Orthorhombic Hg2MgTe3 from first principles

Hg2MgTe3 was derived from Hg2ZnTe3 (Imm2; itself made from HgTe by substitution) by replacing Zn by Mg.

Structure relaxed by PBE in the program ABINIT. Relaxed separately: the machine-learned potential PET-OMat-S.

Computing times, on virtual CPUs of a shared server
Method | k-points | One run
PBE (ABINIT) | 5×5×5 | 2.1 min on 16 CPUs
PET-OMat-S | n/a | under 1 s on 1 CPU
One run is the wall time to compute the 6-atom cell from scratch, at fixed geometry with those k-points, plus any analysis of its bands, orbitals and charges, which differs between methods.

Property | PBE | PET-OMat-S
Formation energy (eV/atom) | −0.390 | −0.389
Volume per atom (Å³) | 36.08 | 36.05
Bulk modulus (GPa) | n/a | 32

Local-orbital PBEsol in the program CP2K has no result, as its relaxation didn't settle in 14 steps.

At 0 K, PET-OMat-S finds no imaginary vibration in a supercell of 48 atoms.

The crystal is orthorhombic (Imm2). Its primitive cell in fractional coordinates:
a, b, c = 4.696, 6.58, 8.088 Å; α, β, γ = 66°, 106.87°, 90°
Mg 0 0.0034 0
Te 0.5 0.2408 0
Te 0.1641 0.5892 0.3282
Te 0.8359 0.9174 0.6718
Hg 0.6663 0.3333 0.3325
Hg 0.3337 0.6659 0.6675

Mg has 4 Te at 2.82 to 2.83 Å; Hg has 4 Te at 2.88 to 2.89 Å.